Relaxed structures: GaAlO3

In GaAlO3, one Ga atom in 8 was replaced by Cd, Sn or Hg. All runs used one cell of 40 atoms, in which the atoms and the lattice relaxed.

Cd substituting for Ga in GaAlO3 (R-3), 1 in 8, spin-polarized, relaxed in PBEsol (VASP):
{"group": "R3", "cell": {"a": 9.849, "c": 13.364}, "sites": [["Al", "3a", 0, 0, 0.3482], ["Al", "3a", 0, 0, 0.6512], ["Al", "9b", 0.0043, 0.5023, 0.3477], ["Al", "9b", 0.1655, 0.8314, 0.9836], ["Cd", "3a", 0, 0, 0.1331], ["Ga", "3a", 0, 0, 0.8592], ["Ga", "9b", 0.0003, 0.5012, 0.1401], ["Ga", "9b", 0.1671, 0.3361, 0.192], ["O", "9b", 0.003, 0.851, 0.7469], ["O", "9b", 0.0074, 0.3506, 0.7494], ["O", "9b", 0.0133, 0.8081, 0.0776], ["O", "9b", 0.016, 0.6794, 0.5834], ["O", "9b", 0.0179, 0.1783, 0.5867], ["O", "9b", 0.1589, 0.0008, 0.2592], ["O", "9b", 0.1631, 0.4843, 0.5884], ["O", "9b", 0.1741, 0.6819, 0.0811]]}

Sn substituting for Ga in GaAlO3 (R-3), 1 in 8, relaxed in PBEsol (VASP):
{"group": "R3", "cell": {"a": 9.875, "c": 13.368}, "sites": [["Al", "3a", 0, 0, 0.3511], ["Al", "3a", 0, 0, 0.6524], ["Al", "9b", 0.005, 0.5023, 0.3472], ["Al", "9b", 0.1663, 0.8308, 0.9838], ["Ga", "3a", 0, 0, 0.8601], ["Ga", "9b", 0.166, 0.832, 0.4726], ["Ga", "9b", 0.1694, 0.3399, 0.1929], ["O", "9b", 0.0037, 0.8515, 0.7471], ["O", "9b", 0.007, 0.3514, 0.7489], ["O", "9b", 0.0119, 0.8086, 0.0783], ["O", "9b", 0.0165, 0.6798, 0.5841], ["O", "9b", 0.0183, 0.1777, 0.5871], ["O", "9b", 0.1566, 0.0012, 0.2566], ["O", "9b", 0.1619, 0.4837, 0.5883], ["O", "9b", 0.1742, 0.6821, 0.081], ["Sn", "3a", 0, 0, 0.1327]]}

Hg substituting for Ga in GaAlO3 (R-3), 1 in 8, spin-polarized, relaxed in PBEsol (VASP):
{"group": "R3", "cell": {"a": 9.868, "c": 13.374}, "sites": [["Al", "3a", 0, 0, 0.3482], ["Al", "3a", 0, 0, 0.6516], ["Al", "9b", 0.0053, 0.5022, 0.3474], ["Al", "9b", 0.1658, 0.831, 0.9834], ["Ga", "3a", 0, 0, 0.8596], ["Ga", "9b", 0.0003, 0.5015, 0.1397], ["Ga", "9b", 0.1678, 0.3376, 0.1922], ["Hg", "3a", 0, 0, 0.1292], ["O", "9b", 0.0005, 0.1598, 0.26], ["O", "9b", 0.0029, 0.8512, 0.747], ["O", "9b", 0.0075, 0.3509, 0.7496], ["O", "9b", 0.013, 0.8041, 0.0777], ["O", "9b", 0.0162, 0.6798, 0.5833], ["O", "9b", 0.0181, 0.178, 0.5869], ["O", "9b", 0.1631, 0.4845, 0.589], ["O", "9b", 0.1739, 0.1588, 0.4145]]}
